Crystal record: NbGa2O4 (Imma)

This crystal was derived from VGa2O4 (Imma) by replacing V by Nb.

VASP relaxed the cell in r2SCAN, with PBE PAW potentials (O, Ga_d, Nb_sv), a 520 eV cutoff, Gaussian smearing of 0.1 eV.

Computing times, on virtual CPUs of a shared AMD EPYC server
Method | k-points | One run
r2SCAN (VASP) | 8×8×8 | not given
HSE06 (VASP) | 4×4×4 | not given
PBEsol+DMFT (w2dynamics) | 8×8×8 | 21 min on 8 CPUs
One run is the wall time to compute the 14-atom cell from scratch, at fixed geometry with those k-points, plus any analysis of its bands, orbitals and charges, which differs between methods. DMFT's k-points and times are for primitive cells, which can have fewer atoms, and one run covers its bands and all the iterations of its loop.

A machine-learned potential finds that this structure, once disturbed, distorts and gains at least 86 meV per atom. The density of states is a broadened average over interpolated bands, and can be 20% or more from the value at the Fermi level itself.

Method | Formation energy (eV/atom) | Volume per atom (Å³) | Density of states within 0.4 eV of E_F (states/eV per atom)
r2SCAN | −1.837 | 11.25 | 0.49

It has no band gap in r2SCAN, and the states at the Fermi level are mainly Nb d. The machine-learned potential CHGNet 0.3.0 has no result, as it relaxes the crystal to another structure. Dynamical mean-field theory (PBEsol+DMFT in w2dynamics; U = 3.1 eV and J = 0.48 eV on Nb d; a static U of 8 eV on O p) describes the paramagnet at 600 K. Such results depend on U and J, and some true Mott insulators stay metals. The paramagnet is a metal whose quasiparticles are damped, so its mass enhancement is rough. It has a mass enhancement of 3.5 and unscreened d moments of up to 1.2 μB.

The crystal is orthorhombic (Imma). Its primitive cell in POSCAR format:
NbGa2O4
1.0
-2.7934 3.1744 4.4393
2.7934 -3.1744 4.4393
2.7934 3.1744 -4.4393
O Nb Ga
8 2 4
Direct
0.7156 0.2296 0.486
0.2844 0.7704 0.514
0.2437 0.2296 0.014
0.7563 0.7704 0.986
0.7574 0.2438 0.9865
0.2426 0.7562 0.0135
0.7574 0.7709 0.5135
0.2426 0.2291 0.4865
0 0.5 0
0 0 0.5
0.5 0 0.5
0 0 0
0.3849 0.6349 0.75
0.6151 0.3651 0.25